TlHgNO3Cl2 (P63/mmc)

TlHgNO3Cl2 was modelled from CsHgNO3Cl2 (P63/mmc) by replacing Cs by Tl.

Structure relaxed by r2SCAN in the program VASP. Also run on that structure: the hybrid HSE06 (VASP). Relaxed separately: PBEsol (VASP).

Computing times, on virtual CPUs of a shared Intel Xeon server
Method | k-points | One run
r2SCAN (VASP) | 5×5×2 | not given
r2SCAN (GPAW) | 5×5×2 | 40 min on 8 CPUs
PBEsol (VASP) | 5×5×2 | not given
LAK (VASP) | 5×5×2 | not given
CAM-B3LYP (VASP) | 3×3×1 | not given
HSE06 (VASP) | 3×3×1 | not given
HSE06+BSE (VASP) | 5×5×2 | not given
One run is the wall time to compute the 16-atom cell from scratch, at fixed geometry with those k-points, plus any analysis of its bands, orbitals and charges, which differs between methods. The time of a method with +BSE in its name includes its semilocal bands and screening, but not the run whose gap it borrows.

Spin-orbit coupling is left out of the properties listed below, though the crystal holds Hg and Tl.

The crystal is hexagonal (P63/mmc). Its primitive cell in extended XYZ format, in Å:
16
Lattice="2.8352 0 4.9108 -5.6705 0 0 0 -11.5066 0" pbc="T T T"
N -2.835 -8.63 1.637
N 0 -2.877 3.274
O -1.095 -2.877 3.906
O -1.74 -8.63 1.005
O -3.93 -8.63 1.005
O 1.095 -2.877 3.906
O 0 -2.877 2.009
O -2.835 -8.63 2.901
Cl -2.835 -0.54 1.637
Cl 0 -10.966 3.274
Cl 0 -6.294 3.274
Cl -2.835 -5.213 1.637
Tl 0 0 0
Tl 0 -5.753 0
Hg -2.835 -2.877 1.637
Hg 0 -8.63 3.274

Tl has 6 Cl at 3.32 Å; N has 3 O at 1.26 Å.

Band gap (eV): r2SCAN gives 3.53, HSE06 gives 4.56, PBEsol gives 3.00
Formation energy (eV/atom): r2SCAN gives −0.666, PBEsol gives −0.652
Volume per atom (Å³): r2SCAN gives 20.03, PBEsol gives 19.98
Harmonic-mean electron mass (m_e): r2SCAN gives 1.210, PBEsol gives 1.178

In r2SCAN the gap is direct; the valence edge is mainly O p; the conduction edge is mainly N p and O p. CAM-B3LYP typically makes a semiconductor's gap 2.5 eV too wide. The hybrid CAM-B3LYP in the program VASP disagrees on the band gap, giving 7.51 eV. The machine-learned potential SevenNet-l3i5 disagrees on the volume per atom, giving 22.23 Å³. Excitons were added by the Bethe-Salpeter equation (HSE06+BSE, in VASP), on PBEsol bands moved rigidly to the gap of HSE06. In tests, such excitons' binding energies lay up to 35% above those of published calculations. The ions are held still. In a polar crystal their screening weakens the real binding, at times severalfold if it is well under 1 eV. HSE06's gap is often 1 to 3 eV too narrow in a wide-gap crystal, and about 1 eV in a thin film, which puts the excitons too low by as much, and an index up to 15% too high. In HSE06+BSE, the lowest direct exciton's binding energy is 2.89 eV and the lowest bright exciton's energy is 3.72 eV. The binding energy counts from the smallest direct gap, and that exciton is dark or weak.

At 0 K, the machine-learned potential SevenNet-l3i5 finds a vibration that is very soft or unstable.